Relaxed structures: Cd3S2Se

The amount of As in Cd3S2Se was varied, by putting it in place of one S atom in cells of 30 and 12 atoms. In each cell the atoms and the lattice relaxed.

Cd3S2Se (I4/mmm), relaxed in r2SCAN (VASP):
{"group": "I4/mmm", "cell": {"a": 3.923, "c": 16.591}, "sites": [["Cd", "2a", 0, 0, 0], ["Cd", "4e", 0, 0, 0.3292], ["S", "4e", 0, 0, 0.1676], ["Se", "2b", 0, 0, 0.5]]}

Cd3S2Se (I4/mmm), relaxed in PBEsol (VASP):
{"group": "I4/mmm", "cell": {"a": 3.882, "c": 16.441}, "sites": [["Cd", "2b", 0, 0, 0.5], ["Cd", "4e", 0, 0, 0.171], ["S", "4e", 0, 0, 0.3326], ["Se", "2a", 0, 0, 0]]}

As substituting for S in Cd3S2Se (I4/mmm), 10% As, relaxed in r2SCAN (VASP):
{"group": "I4", "cell": {"a": 8.795, "c": 16.631}, "sites": [["As", "2a", 0, 0, 0.9663], ["Cd", "2a", 0, 0, 0.1346], ["Cd", "2a", 0, 0, 0.4606], ["Cd", "2a", 0, 0, 0.8013], ["Cd", "8c", 0.1002, 0.3009, 0.9608], ["Cd", "8c", 0.101, 0.3, 0.3027], ["Cd", "8c", 0.1013, 0.3, 0.6314], ["S", "2a", 0, 0, 0.2963], ["S", "8c", 0.0884, 0.2974, 0.4641], ["S", "8c", 0.1035, 0.3034, 0.7987], ["Se", "2a", 0, 0, 0.6353], ["Se", "8c", 0.1022, 0.3031, 0.1326]]}

As substituting for S in Cd3S2Se (I4/mmm), 10% As, relaxed in PBEsol (VASP):
{"group": "I4", "cell": {"a": 8.709, "c": 16.467}, "sites": [["As", "2a", 0, 0, 0.2399], ["Cd", "2a", 0, 0, 0.0733], ["Cd", "2a", 0, 0, 0.4076], ["Cd", "2a", 0, 0, 0.748], ["Cd", "8c", 0.1002, 0.6987, 0.2482], ["Cd", "8c", 0.1012, 0.6995, 0.9062], ["Cd", "8c", 0.102, 0.7003, 0.5777], ["S", "2a", 0, 0, 0.9136], ["S", "8c", 0.0877, 0.703, 0.7452], ["S", "8c", 0.1028, 0.6983, 0.4102], ["Se", "2a", 0, 0, 0.5744], ["Se", "8c", 0.1028, 0.6953, 0.0761]]}

As substituting for S in Cd3S2Se (I4/mmm), 25% As, relaxed in r2SCAN (VASP):
12
Lattice="-0.904 3.9438 3.8388 0.9013 3.9318 -3.8271 -8.5877 -1.9659 -0.0027" pbc="T T T"
Cd -5.565 3.938 -1.484
As -2.809 3.938 -0.835
Cd -0.116 3.938 -0.201
Se -5.993 1.972 0.435
Se -5.999 5.909 0.44
Cd -3.177 1.972 1.098
Cd -3.163 5.909 1.108
S -0.519 1.972 1.724
S -0.498 5.909 1.735
Cd -6.39 3.943 2.367
S -3.669 3.943 3.008
Cd -1.048 3.943 3.625

As substituting for S in Cd3S2Se (I4/mmm), 25% As, relaxed in PBEsol (VASP):
12
Lattice="-0.8949 3.9039 3.7999 0.8928 3.8948 -3.7911 -8.4982 -1.9474 -0.0006" pbc="T T T"
Cd -5.524 3.899 -1.474
As -2.793 3.899 -0.831
Cd -0.115 3.899 -0.2
Se -5.929 1.952 0.431
Se -5.931 5.851 0.435
Cd -3.15 1.952 1.086
Cd -3.122 5.851 1.097
S -0.521 1.952 1.705
S -0.481 5.851 1.719
Cd -6.307 3.904 2.347
S -3.628 3.904 2.978
Cd -1.035 3.904 3.589
